Relaxed structures: CaP

In CaP, one P atom in 36 (site 2 of 2) was replaced by As or Sb. All runs used one cell of 72 atoms, in which the atoms and the lattice relaxed.

CaP (P-62m), relaxed in HSE06:
{"group": "P-62m", "cell": {"a": 7.643, "c": 5.712}, "sites": [["Ca", "3f", 0, 0.3087, 0], ["Ca", "3g", 0, 0.6431, 0.5], ["P", "2e", 0, 0, 0.3036], ["P", "4h", "1/3", "2/3", 0.201]]}

As substituting for P (site 2 of 2) in CaP (P-62m), 1 in 36, relaxed in HSE06:
{"group": "R3", "cell": {"a": 13.25, "c": 34.299}, "sites": [["As", "3a", 0, 0, 0.0354], ["Ca", "9b", 0.0953, 0.2143, 0.7499], ["Ca", "9b", 0.0953, 0.2142, 0.25], ["Ca", "9b", 0.0954, 0.2143, 0.5833], ["Ca", "9b", 0.0955, 0.2144, 0.4166], ["Ca", "9b", 0.0956, 0.2146, 0.9165], ["Ca", "9b", 0.097, 0.218, 0.0841], ["Ca", "9b", 0.2051, 0.7703, 0.6663], ["Ca", "9b", 0.2058, 0.7695, 0], ["Ca", "9b", 0.2059, 0.7696, 0.3333], ["Ca", "9b", 0.2059, 0.7694, 0.5], ["Ca", "9b", 0.2059, 0.7694, 0.1668], ["Ca", "9b", 0.206, 0.7696, 0.8333], ["P", "3a", 0, 0, 0.1332], ["P", "3a", 0, 0, 0.2003], ["P", "3a", 0, 0, 0.2999], ["P", "3a", 0, 0, 0.3669], ["P", "3a", 0, 0, 0.4665], ["P", "3a", 0, 0, 0.5335], ["P", "3a", 0, 0, 0.6331], ["P", "3a", 0, 0, 0.7001], ["P", "3a", 0, 0, 0.7996], ["P", "3a", 0, 0, 0.8666], ["P", "3a", 0, 0, 0.9649], ["P", "9b", 0, 0.6666, 0.8839], ["P", "9b", 0, 0.3332, 0.5336], ["P", "9b", 0.0001, 0.6664, 0.9493], ["P", "9b", 0.0002, 0.3337, 0.9665], ["P", "9b", 0.0004, 0.3333, 0.3667], ["P", "9b", 0.0005, 0.3334, 0.4667], ["P", "9b", 0.0005, 0.6672, 0.384], ["P", "9b", 0.0005, 0.667, 0.4494]]}

As substituting for P (site 2 of 2) in CaP (P-62m), 1 in 36, relaxed in PBEsol:
{"group": "R3", "cell": {"a": 13.124, "c": 33.813}, "sites": [["As", "3a", 0, 0, 0.0359], ["Ca", "9b", 0.0958, 0.2146, 0.7499], ["Ca", "9b", 0.0958, 0.2144, 0.25], ["Ca", "9b", 0.0959, 0.2145, 0.5833], ["Ca", "9b", 0.096, 0.2146, 0.4166], ["Ca", "9b", 0.0961, 0.215, 0.9165], ["Ca", "9b", 0.0976, 0.2185, 0.0841], ["Ca", "9b", 0.2057, 0.7705, 0.6663], ["Ca", "9b", 0.2063, 0.7698, 0], ["Ca", "9b", 0.2063, 0.7698, 0.3333], ["Ca", "9b", 0.2064, 0.7696, 0.5001], ["Ca", "9b", 0.2064, 0.7696, 0.1668], ["Ca", "9b", 0.2065, 0.7699, 0.8333], ["P", "3a", 0, 0, 0.1325], ["P", "3a", 0, 0, 0.2007], ["P", "3a", 0, 0, 0.2994], ["P", "3a", 0, 0, 0.3673], ["P", "3a", 0, 0, 0.466], ["P", "3a", 0, 0, 0.534], ["P", "3a", 0, 0, 0.6326], ["P", "3a", 0, 0, 0.7006], ["P", "3a", 0, 0, 0.7992], ["P", "3a", 0, 0, 0.8672], ["P", "3a", 0, 0, 0.9645], ["P", "9b", 0, 0.3332, 0.5341], ["P", "9b", 0, 0.6665, 0.8834], ["P", "9b", 0.0001, 0.6664, 0.9497], ["P", "9b", 0.0001, 0.3337, 0.9659], ["P", "9b", 0.0004, 0.3334, 0.3672], ["P", "9b", 0.0005, 0.6671, 0.3835], ["P", "9b", 0.0006, 0.3334, 0.4662], ["P", "9b", 0.0006, 0.6671, 0.4499]]}

As substituting for P (site 2 of 2) in CaP (P-62m), 1 in 36, relaxed in r2SCAN:
{"group": "R3", "cell": {"a": 13.235, "c": 34.395}, "sites": [["As", "3a", 0, 0, 0.0353], ["Ca", "9b", 0.0951, 0.2142, 0.7499], ["Ca", "9b", 0.0951, 0.2141, 0.25], ["Ca", "9b", 0.0951, 0.2142, 0.5833], ["Ca", "9b", 0.0952, 0.2142, 0.4166], ["Ca", "9b", 0.0953, 0.2145, 0.9165], ["Ca", "9b", 0.0966, 0.2177, 0.084], ["Ca", "9b", 0.2048, 0.77, 0.6663], ["Ca", "9b", 0.2054, 0.7693, 0], ["Ca", "9b", 0.2055, 0.7694, 0.3333], ["Ca", "9b", 0.2056, 0.7692, 0.1668], ["Ca", "9b", 0.2056, 0.7693, 0.5], ["Ca", "9b", 0.2057, 0.7694, 0.8333], ["P", "3a", 0, 0, 0.1333], ["P", "3a", 0, 0, 0.2002], ["P", "3a", 0, 0, 0.3], ["P", "3a", 0, 0, 0.3668], ["P", "3a", 0, 0, 0.4666], ["P", "3a", 0, 0, 0.5334], ["P", "3a", 0, 0, 0.6332], ["P", "3a", 0, 0, 0.7], ["P", "3a", 0, 0, 0.7997], ["P", "3a", 0, 0, 0.8665], ["P", "3a", 0, 0, 0.965], ["P", "9b", 0, 0.3332, 0.5335], ["P", "9b", 0.0001, 0.6664, 0.9492], ["P", "9b", 0.0001, 0.6668, 0.2173], ["P", "9b", 0.0001, 0.3336, 0.9665], ["P", "9b", 0.0004, 0.3333, 0.3667], ["P", "9b", 0.0004, 0.3333, 0.4667], ["P", "9b", 0.0005, 0.6671, 0.3841], ["P", "9b", 0.0005, 0.667, 0.4493]]}

Sb substituting for P (site 2 of 2) in CaP (P-62m), 1 in 36, relaxed in HSE06:
{"group": "R3", "cell": {"a": 13.279, "c": 34.387}, "sites": [["Ca", "9b", 0.0961, 0.5605, 0.0013], ["Ca", "9b", 0.1023, 0.8728, 0.8329], ["Ca", "9b", 0.1024, 0.8728, 0.4999], ["Ca", "9b", 0.1026, 0.8722, 0], ["Ca", "9b", 0.1029, 0.8732, 0.1668], ["Ca", "9b", 0.103, 0.8727, 0.6668], ["Ca", "9b", 0.2078, 0.4406, 0.9146], ["Ca", "9b", 0.2137, 0.0951, 0.0834], ["Ca", "9b", 0.2139, 0.0952, 0.7502], ["Ca", "9b", 0.2141, 0.095, 0.5835], ["Ca", "9b", 0.2143, 0.4517, 0.0838], ["Ca", "9b", 0.2144, 0.0956, 0.9168], ["P", "3a", 0, 0, 0.0332], ["P", "3a", 0, 0, 0.1326], ["P", "3a", 0, 0, 0.1998], ["P", "3a", 0, 0, 0.3707], ["P", "3a", 0, 0, 0.4672], ["P", "3a", 0, 0, 0.5342], ["P", "3a", 0, 0, 0.6335], ["P", "3a", 0, 0, 0.7004], ["P", "3a", 0, 0, 0.7998], ["P", "3a", 0, 0, 0.8667], ["P", "3a", 0, 0, 0.9664], ["P", "9b", 0.0001, 0.6648, 0.2825], ["P", "9b", 0.0001, 0.3349, 0.1996], ["P", "9b", 0.0004, 0.667, 0.7829], ["P", "9b", 0.0004, 0.3336, 0.4663], ["P", "9b", 0.0006, 0.6655, 0.2171], ["P", "9b", 0.0012, 0.6675, 0.7177], ["P", "9b", 0.0013, 0.334, 0.7003], ["P", "9b", 0.0016, 0.3334, 0.6335], ["Sb", "3a", 0, 0, 0.2958]]}

Sb substituting for P (site 2 of 2) in CaP (P-62m), 1 in 36, relaxed in PBEsol:
{"group": "R3", "cell": {"a": 13.151, "c": 33.9}, "sites": [["Ca", "9b", 0.0967, 0.5605, 0.0014], ["Ca", "9b", 0.1025, 0.8733, 0.4998], ["Ca", "9b", 0.1025, 0.8734, 0.8329], ["Ca", "9b", 0.1028, 0.8727, 0.0001], ["Ca", "9b", 0.1031, 0.8731, 0.6668], ["Ca", "9b", 0.1032, 0.8737, 0.1668], ["Ca", "9b", 0.2078, 0.4398, 0.9145], ["Ca", "9b", 0.2138, 0.0955, 0.0834], ["Ca", "9b", 0.2142, 0.0958, 0.7502], ["Ca", "9b", 0.2143, 0.0954, 0.5834], ["Ca", "9b", 0.2143, 0.4512, 0.0837], ["Ca", "9b", 0.2146, 0.0961, 0.9167], ["P", "3a", 0, 0, 0.0337], ["P", "3a", 0, 0, 0.1323], ["P", "3a", 0, 0, 0.2006], ["P", "3a", 0, 0, 0.3713], ["P", "3a", 0, 0, 0.4664], ["P", "3a", 0, 0, 0.5345], ["P", "3a", 0, 0, 0.633], ["P", "3a", 0, 0, 0.7009], ["P", "3a", 0, 0, 0.7994], ["P", "3a", 0, 0, 0.8672], ["P", "3a", 0, 0, 0.9659], ["P", "9b", 0.0002, 0.665, 0.283], ["P", "9b", 0.0002, 0.3352, 0.2], ["P", "9b", 0.0004, 0.3336, 0.4658], ["P", "9b", 0.0005, 0.667, 0.7834], ["P", "9b", 0.0007, 0.6654, 0.2167], ["P", "9b", 0.0014, 0.6676, 0.7173], ["P", "9b", 0.0014, 0.334, 0.7009], ["P", "9b", 0.0015, 0.3335, 0.633], ["Sb", "3a", 0, 0, 0.295]]}

Sb substituting for P (site 2 of 2) in CaP (P-62m), 1 in 36, relaxed in r2SCAN:
{"group": "R3", "cell": {"a": 13.258, "c": 34.472}, "sites": [["Ca", "9b", 0.0961, 0.5608, 0.0013], ["Ca", "9b", 0.1021, 0.8725, 0.833], ["Ca", "9b", 0.1022, 0.8724, 0.4999], ["Ca", "9b", 0.1024, 0.8719, 0], ["Ca", "9b", 0.1028, 0.8723, 0.6668], ["Ca", "9b", 0.1028, 0.8728, 0.1668], ["Ca", "9b", 0.2076, 0.4406, 0.9146], ["Ca", "9b", 0.2136, 0.0948, 0.0834], ["Ca", "9b", 0.2138, 0.0949, 0.7502], ["Ca", "9b", 0.2139, 0.0947, 0.5835], ["Ca", "9b", 0.2141, 0.4518, 0.0838], ["Ca", "9b", 0.2142, 0.0953, 0.9167], ["P", "3a", 0, 0, 0.0331], ["P", "3a", 0, 0, 0.1327], ["P", "3a", 0, 0, 0.1998], ["P", "3a", 0, 0, 0.3706], ["P", "3a", 0, 0, 0.4673], ["P", "3a", 0, 0, 0.534], ["P", "3a", 0, 0, 0.6336], ["P", "3a", 0, 0, 0.7003], ["P", "3a", 0, 0, 0.7999], ["P", "3a", 0, 0, 0.8666], ["P", "3a", 0, 0, 0.9665], ["P", "9b", 0.0001, 0.3349, 0.1995], ["P", "9b", 0.0002, 0.6648, 0.2824], ["P", "9b", 0.0004, 0.667, 0.7828], ["P", "9b", 0.0004, 0.3336, 0.4664], ["P", "9b", 0.0007, 0.6655, 0.2173], ["P", "9b", 0.0012, 0.6675, 0.7179], ["P", "9b", 0.0013, 0.334, 0.7002], ["P", "9b", 0.0016, 0.3334, 0.6336], ["Sb", "3a", 0, 0, 0.2958]]}
